Relaxed structures: MoN2

In MoN2, one N atom in 36 was replaced by As or Se. All runs used one cell of 54 atoms, in which the atoms and the lattice relaxed.

MoN2 (P-6m2), relaxed in vdW-DF2 (VASP):
{"group": "P-6m2", "cell": {"a": 2.991, "c": 3.945}, "sites": [["Mo", "1a", 0, 0, 0], ["N", "2h", "1/3", "2/3", 0.3202]]}

As substituting for N in MoN2 (P-6m2), 1 in 36, relaxed in r2SCAN (our DFT code):
{"group": "R3m", "cell": {"a": 8.779, "c": 23.508}, "sites": [["As", "3a", 0, 0, 0.2787], ["Mo", "9b", 0.0966, 0.5483, 0.8847], ["Mo", "9b", 0.1053, 0.5526, 0.0585], ["Mo", "9b", 0.109, 0.5545, 0.2224], ["Mo", "9b", 0.1105, 0.5553, 0.7215], ["Mo", "9b", 0.1109, 0.2218, 0.8887], ["Mo", "9b", 0.111, 0.2219, 0.7217], ["N", "3a", 0, 0, 0.0016], ["N", "3a", 0, 0, 0.1071], ["N", "3a", 0, 0, 0.1667], ["N", "3a", 0, 0, 0.3504], ["N", "3a", 0, 0, 0.4456], ["N", "3a", 0, 0, 0.5041], ["N", "3a", 0, 0, 0.6088], ["N", "3a", 0, 0, 0.6683], ["N", "3a", 0, 0, 0.7755], ["N", "3a", 0, 0, 0.8353], ["N", "3a", 0, 0, 0.9419], ["N", "18c", 0.0008, 0.3306, 0.7754], ["N", "18c", 0.0011, 0.3359, 0.2753], ["N", "18c", 0.0012, 0.3336, 0.3352], ["N", "18c", 0.0066, 0.3378, 0.5013]]}

As substituting for N in MoN2 (P-6m2), 1 in 36, relaxed in PBEsol (our DFT code):
{"group": "R3m", "cell": {"a": 8.714, "c": 23.484}, "sites": [["As", "3a", 0, 0, 0.0544], ["Mo", "9b", 0.215, 0.4299, 0.782], ["Mo", "9b", 0.2192, 0.4383, 0.6082], ["Mo", "9b", 0.2212, 0.4424, 0.4443], ["Mo", "9b", 0.2219, 0.4437, 0.9452], ["Mo", "9b", 0.2219, 0.111, 0.4447], ["Mo", "9b", 0.2219, 0.111, 0.6117], ["N", "3a", 0, 0, 0.1665], ["N", "3a", 0, 0, 0.226], ["N", "3a", 0, 0, 0.3317], ["N", "3a", 0, 0, 0.3913], ["N", "3a", 0, 0, 0.4981], ["N", "3a", 0, 0, 0.5578], ["N", "3a", 0, 0, 0.6651], ["N", "3a", 0, 0, 0.7246], ["N", "3a", 0, 0, 0.8294], ["N", "3a", 0, 0, 0.8878], ["N", "3a", 0, 0, 0.9825], ["N", "18c", 0.0001, 0.3346, 0.3315], ["N", "18c", 0.002, 0.3286, 0.4988], ["N", "18c", 0.0022, 0.3345, 0.3913], ["N", "18c", 0.0037, 0.336, 0.2245]]}

As substituting for N in MoN2 (P-6m2), 1 in 36, relaxed in vdW-DF2 (VASP):
{"group": "R3m", "cell": {"a": 9.042, "c": 23.937}, "sites": [["As", "3a", 0, 0, 0.2781], ["Mo", "9b", 0.0952, 0.5476, 0.8845], ["Mo", "9b", 0.1055, 0.5527, 0.0586], ["Mo", "9b", 0.1088, 0.5544, 0.2225], ["Mo", "9b", 0.1106, 0.5553, 0.7214], ["Mo", "9b", 0.1109, 0.2218, 0.8886], ["Mo", "9b", 0.1109, 0.2219, 0.7217], ["N", "3a", 0, 0, 0.0016], ["N", "3a", 0, 0, 0.1071], ["N", "3a", 0, 0, 0.1666], ["N", "3a", 0, 0, 0.3507], ["N", "3a", 0, 0, 0.4461], ["N", "3a", 0, 0, 0.5044], ["N", "3a", 0, 0, 0.6088], ["N", "3a", 0, 0, 0.6684], ["N", "3a", 0, 0, 0.7754], ["N", "3a", 0, 0, 0.8353], ["N", "3a", 0, 0, 0.9417], ["N", "18c", 0.0004, 0.3303, 0.7754], ["N", "18c", 0.0009, 0.3361, 0.2752], ["N", "18c", 0.0011, 0.3337, 0.3353], ["N", "18c", 0.0063, 0.3376, 0.5014]]}

As substituting for N in MoN2 (P-6m2), 1 in 36, relaxed in r2SCAN+SOC (our DFT code):
{"group": "R3m", "cell": {"a": 8.779, "c": 23.505}, "sites": [["As", "3a", 0, 0, 0.2787], ["Mo", "9b", 0.0965, 0.5483, 0.8847], ["Mo", "9b", 0.1053, 0.5526, 0.0585], ["Mo", "9b", 0.109, 0.5545, 0.2224], ["Mo", "9b", 0.1104, 0.5552, 0.7215], ["Mo", "9b", 0.1109, 0.2217, 0.8887], ["Mo", "9b", 0.111, 0.2219, 0.7217], ["N", "3a", 0, 0, 0.0017], ["N", "3a", 0, 0, 0.1071], ["N", "3a", 0, 0, 0.1667], ["N", "3a", 0, 0, 0.3504], ["N", "3a", 0, 0, 0.4456], ["N", "3a", 0, 0, 0.5041], ["N", "3a", 0, 0, 0.6088], ["N", "3a", 0, 0, 0.6683], ["N", "3a", 0, 0, 0.7754], ["N", "3a", 0, 0, 0.8353], ["N", "3a", 0, 0, 0.9419], ["N", "18c", 0.0008, 0.3306, 0.7754], ["N", "18c", 0.0011, 0.3359, 0.2753], ["N", "18c", 0.0012, 0.3336, 0.3352], ["N", "18c", 0.0066, 0.3379, 0.5013]]}

As substituting for N in MoN2 (P-6m2), 1 in 36, relaxed in HSE06 (our DFT code):
{"group": "R3m", "cell": {"a": 8.711, "c": 23.347}, "sites": [["As", "3a", 0, 0, 0.2789], ["Mo", "9b", 0.0968, 0.5484, 0.8847], ["Mo", "9b", 0.1052, 0.5526, 0.0585], ["Mo", "9b", 0.109, 0.5545, 0.2224], ["Mo", "9b", 0.1105, 0.5553, 0.7215], ["Mo", "9b", 0.111, 0.2219, 0.7217], ["Mo", "9b", 0.1111, 0.2221, 0.8887], ["N", "3a", 0, 0, 0.0016], ["N", "3a", 0, 0, 0.1071], ["N", "3a", 0, 0, 0.1668], ["N", "3a", 0, 0, 0.3506], ["N", "3a", 0, 0, 0.4454], ["N", "3a", 0, 0, 0.5042], ["N", "3a", 0, 0, 0.6087], ["N", "3a", 0, 0, 0.6684], ["N", "3a", 0, 0, 0.7754], ["N", "3a", 0, 0, 0.8354], ["N", "3a", 0, 0, 0.9418], ["N", "18c", 0.0008, 0.3305, 0.7754], ["N", "18c", 0.0011, 0.332, 0.6085], ["N", "18c", 0.0014, 0.3335, 0.3353], ["N", "18c", 0.0067, 0.338, 0.5014]]}

Se substituting for N in MoN2 (P-6m2), 1 in 36, relaxed in r2SCAN (our DFT code):
{"group": "R3m", "cell": {"a": 8.793, "c": 23.485}, "sites": [["Mo", "9b", 0.0942, 0.5471, 0.885], ["Mo", "9b", 0.1046, 0.5523, 0.0585], ["Mo", "9b", 0.1084, 0.5542, 0.2224], ["Mo", "9b", 0.1105, 0.5553, 0.5554], ["Mo", "9b", 0.1108, 0.2216, 0.7217], ["Mo", "9b", 0.1109, 0.5555, 0.7215], ["N", "3a", 0, 0, 0.0014], ["N", "3a", 0, 0, 0.1074], ["N", "3a", 0, 0, 0.1669], ["N", "3a", 0, 0, 0.3503], ["N", "3a", 0, 0, 0.4455], ["N", "3a", 0, 0, 0.5041], ["N", "3a", 0, 0, 0.6088], ["N", "3a", 0, 0, 0.6682], ["N", "3a", 0, 0, 0.7757], ["N", "3a", 0, 0, 0.8354], ["N", "3a", 0, 0, 0.9418], ["N", "18c", 0.0005, 0.3366, 0.2754], ["N", "18c", 0.0009, 0.3339, 0.3353], ["N", "18c", 0.0012, 0.331, 0.7753], ["N", "18c", 0.0055, 0.3366, 0.5012], ["Se", "3a", 0, 0, 0.2782]]}

Se substituting for N in MoN2 (P-6m2), 1 in 36, relaxed in PBEsol (our DFT code):
{"group": "R3m", "cell": {"a": 8.723, "c": 23.478}, "sites": [["Mo", "9b", 0.0941, 0.547, 0.885], ["Mo", "9b", 0.1043, 0.5521, 0.0584], ["Mo", "9b", 0.1083, 0.5542, 0.2223], ["Mo", "9b", 0.1104, 0.5552, 0.5554], ["Mo", "9b", 0.1106, 0.5553, 0.7215], ["Mo", "9b", 0.1109, 0.2217, 0.7217], ["N", "3a", 0, 0, 0.0014], ["N", "3a", 0, 0, 0.1077], ["N", "3a", 0, 0, 0.167], ["N", "3a", 0, 0, 0.3505], ["N", "3a", 0, 0, 0.4454], ["N", "3a", 0, 0, 0.5038], ["N", "3a", 0, 0, 0.6089], ["N", "3a", 0, 0, 0.668], ["N", "3a", 0, 0, 0.7758], ["N", "3a", 0, 0, 0.8353], ["N", "3a", 0, 0, 0.9419], ["N", "18c", 0.0004, 0.3363, 0.2756], ["N", "18c", 0.0008, 0.3338, 0.3351], ["N", "18c", 0.0014, 0.3311, 0.7754], ["N", "18c", 0.0056, 0.3369, 0.501], ["Se", "3a", 0, 0, 0.2782]]}

Se substituting for N in MoN2 (P-6m2), 1 in 36, relaxed in vdW-DF2 (VASP):
{"group": "R3m", "cell": {"a": 9.059, "c": 23.917}, "sites": [["Mo", "9b", 0.2128, 0.4256, 0.7819], ["Mo", "9b", 0.2191, 0.4381, 0.6081], ["Mo", "9b", 0.2207, 0.4413, 0.4441], ["Mo", "9b", 0.2217, 0.1108, 0.6116], ["Mo", "9b", 0.2218, 0.4436, 0.1113], ["Mo", "9b", 0.2221, 0.4442, 0.9453], ["N", "3a", 0, 0, 0.1665], ["N", "3a", 0, 0, 0.226], ["N", "3a", 0, 0, 0.3319], ["N", "3a", 0, 0, 0.3918], ["N", "3a", 0, 0, 0.4979], ["N", "3a", 0, 0, 0.5578], ["N", "3a", 0, 0, 0.665], ["N", "3a", 0, 0, 0.7245], ["N", "3a", 0, 0, 0.8289], ["N", "3a", 0, 0, 0.8874], ["N", "3a", 0, 0, 0.9827], ["N", "18c", 0.0008, 0.334, 0.3312], ["N", "18c", 0.0023, 0.3304, 0.4988], ["N", "18c", 0.0034, 0.3337, 0.3913], ["N", "18c", 0.0035, 0.336, 0.2248], ["Se", "3a", 0, 0, 0.0559]]}

Se substituting for N in MoN2 (P-6m2), 1 in 36, relaxed in r2SCAN+SOC (our DFT code):
{"group": "R3m", "cell": {"a": 8.793, "c": 23.486}, "sites": [["Mo", "9b", 0.2138, 0.4275, 0.7817], ["Mo", "9b", 0.219, 0.4379, 0.6082], ["Mo", "9b", 0.2209, 0.4418, 0.4443], ["Mo", "9b", 0.2216, 0.1108, 0.6116], ["Mo", "9b", 0.2219, 0.4438, 0.1113], ["Mo", "9b", 0.2221, 0.4442, 0.9452], ["N", "3a", 0, 0, 0.1665], ["N", "3a", 0, 0, 0.2259], ["N", "3a", 0, 0, 0.3319], ["N", "3a", 0, 0, 0.3916], ["N", "3a", 0, 0, 0.4979], ["N", "3a", 0, 0, 0.5577], ["N", "3a", 0, 0, 0.6651], ["N", "3a", 0, 0, 0.7245], ["N", "3a", 0, 0, 0.8293], ["N", "3a", 0, 0, 0.8879], ["N", "3a", 0, 0, 0.9831], ["N", "18c", 0.0003, 0.3328, 0.6647], ["N", "18c", 0.0022, 0.3301, 0.4988], ["N", "18c", 0.0032, 0.3338, 0.3912], ["N", "18c", 0.0035, 0.3357, 0.2247], ["Se", "3a", 0, 0, 0.0552]]}

Se substituting for N in MoN2 (P-6m2), 1 in 36, relaxed in HSE06 (our DFT code):
{"group": "R3m", "cell": {"a": 8.731, "c": 23.31}, "sites": [["Mo", "9b", 0.214, 0.4281, 0.7817], ["Mo", "9b", 0.219, 0.438, 0.6082], ["Mo", "9b", 0.2209, 0.4418, 0.4443], ["Mo", "9b", 0.2216, 0.1108, 0.6116], ["Mo", "9b", 0.2219, 0.4438, 0.1113], ["Mo", "9b", 0.2221, 0.4442, 0.9452], ["N", "3a", 0, 0, 0.1663], ["N", "3a", 0, 0, 0.226], ["N", "3a", 0, 0, 0.3317], ["N", "3a", 0, 0, 0.3917], ["N", "3a", 0, 0, 0.4978], ["N", "3a", 0, 0, 0.5578], ["N", "3a", 0, 0, 0.665], ["N", "3a", 0, 0, 0.7247], ["N", "3a", 0, 0, 0.8292], ["N", "3a", 0, 0, 0.8881], ["N", "3a", 0, 0, 0.983], ["N", "18c", 0.0005, 0.3344, 0.3312], ["N", "18c", 0.0023, 0.33, 0.4987], ["N", "18c", 0.003, 0.334, 0.3914], ["N", "18c", 0.0036, 0.3357, 0.2248], ["Se", "3a", 0, 0, 0.055]]}
